Relaxed structures: V3Te2Se2

In V3Te2Se2, the spins of the V atoms were started parallel, alternating in sign from one plane of V to the next, or absent. Indices refer to the conventional cell of the ordered crystal (C2/m). The atoms, the lattice and the sizes of the moments relaxed in each state.

V3Te2Se2 (C2/m), spins ferromagnetic, relaxed in r2SCAN (VASP) (doubtful):
{"group": "C2/m", "cell": {"a": 13.788, "b": 3.876, "c": 6.628, "beta": 117.67}, "sites": [["Se", "4i", 0.1212, 0, 0.7944], ["Te", "4i", 0.1334, 0.5, 0.3036], ["V", "2a", 0, 0, 0], ["V", "4i", 0.2425, 0.5, 0.7932]]}

V3Te2Se2 (C2/m), spins ferromagnetic, relaxed in TM (VASP):
{"group": "C2/m", "cell": {"a": 13.833, "b": 3.506, "c": 6.342, "beta": 117.2}, "sites": [["Se", "4i", 0.1093, 0, 0.7735], ["Te", "4i", 0.1407, 0.5, 0.3167], ["V", "2a", 0, 0, 0], ["V", "4i", 0.2433, 0.5, 0.8239]]}

V3Te2Se2 (C2/m), spins alternating (010) planes, relaxed in PBEsol (VASP):
{"group": "C2/m", "cell": {"a": 13.699, "b": 3.475, "c": 6.327, "beta": 117.39}, "sites": [["Se", "4i", 0.1088, 0, 0.4423], ["Te", "4i", 0.1393, 0.5, 0.9603], ["V", "2a", 0, 0, 0], ["V", "4i", 0.2427, 0.5, 0.6625]]}

V3Te2Se2 (C2/m), spins alternating (010) planes, relaxed in r2SCAN (VASP):
{"group": "C2/m", "cell": {"a": 13.663, "b": 3.826, "c": 6.664, "beta": 117.36}, "sites": [["Se", "4i", 0.1205, 0, 0.7968], ["Te", "4i", 0.1321, 0.5, 0.3055], ["V", "2a", 0, 0, 0], ["V", "4i", 0.2425, 0.5, 0.7928]]}

V3Te2Se2 (C2/m), no spin, relaxed in PBEsol (VASP):
{"group": "C2/m", "cell": {"a": 13.709, "b": 3.408, "c": 6.307, "beta": 116.72}, "sites": [["Se", "4i", 0.1075, 0, 0.4379], ["Te", "4i", 0.1384, 0.5, 0.958], ["V", "2a", 0, 0, 0], ["V", "4i", 0.242, 0.5, 0.6613]]}

V3Te2Se2 (C2/m), no spin, relaxed in r2SCAN (VASP):
{"group": "C2/m", "cell": {"a": 13.974, "b": 3.474, "c": 6.379, "beta": 116.81}, "sites": [["Se", "4i", 0.1096, 0, 0.4378], ["Te", "4i", 0.1378, 0.5, 0.9623], ["V", "2a", 0, 0, 0], ["V", "4i", 0.2413, 0.5, 0.6577]]}

V3Te2Se2 (C2/m), no spin, relaxed in TM (VASP):
{"group": "C2/m", "cell": {"a": 13.813, "b": 3.402, "c": 6.319, "beta": 116.51}, "sites": [["Se", "4i", 0.107, 0, 0.4383], ["Te", "4i", 0.139, 0.5, 0.9595], ["V", "2a", 0, 0, 0], ["V", "4i", 0.2423, 0.5, 0.6616]]}
